Relaxed structures: CsCuSe

In CsCuSe, every Cu atom was replaced by Li or Ag. Each began in the structure of CsCuSe, and the atoms and the lattice relaxed within its symmetry.

CsCuSe (Cmcm), relaxed in PBEsol (GPAW):
{"group": "Cmcm", "cell": {"a": 5.44, "b": 15.294, "c": 5.109}, "sites": [["Cs", "4c", 0, 0.3573, 0.75], ["Cu", "4a", 0, 0, 0], ["Se", "4c", 0, 0.1225, 0.75]]}

CsCuSe (Cmcm), relaxed in HSE06 (VASP):
{"group": "Cmcm", "cell": {"a": 5.508, "b": 15.595, "c": 5.254}, "sites": [["Cs", "4c", 0, 0.354, 0.75], ["Cu", "4a", 0, 0, 0], ["Se", "4c", 0, 0.1195, 0.75]]}

CsLiSe (Cmcm), relaxed in r2SCAN (VASP):
{"group": "Cmcm", "cell": {"a": 5.316, "b": 16.294, "c": 5.403}, "sites": [["Cs", "4c", 0, 0.3383, 0.25], ["Li", "4a", 0, 0, 0], ["Se", "4c", 0, 0.1172, 0.25]]}

CsLiSe (Cmcm), relaxed in HSE06 (VASP):
{"group": "Cmcm", "cell": {"a": 5.371, "b": 16.249, "c": 5.397}, "sites": [["Cs", "4c", 0, 0.3387, 0.25], ["Li", "4a", 0, 0, 0], ["Se", "4c", 0, 0.1174, 0.25]]}

CsAgSe (Cmcm), relaxed in r2SCAN (VASP):
{"group": "Cmcm", "cell": {"a": 5.344, "b": 16.216, "c": 5.586}, "sites": [["Ag", "4a", 0, 0, 0], ["Cs", "4c", 0, 0.35, 0.25], ["Se", "4c", 0, 0.1269, 0.25]]}

CsAgSe (Cmcm), relaxed in HSE06 (VASP):
{"group": "Cmcm", "cell": {"a": 5.401, "b": 16.274, "c": 5.652}, "sites": [["Ag", "4a", 0, 0, 0], ["Cs", "4c", 0, 0.3475, 0.25], ["Se", "4c", 0, 0.1257, 0.25]]}
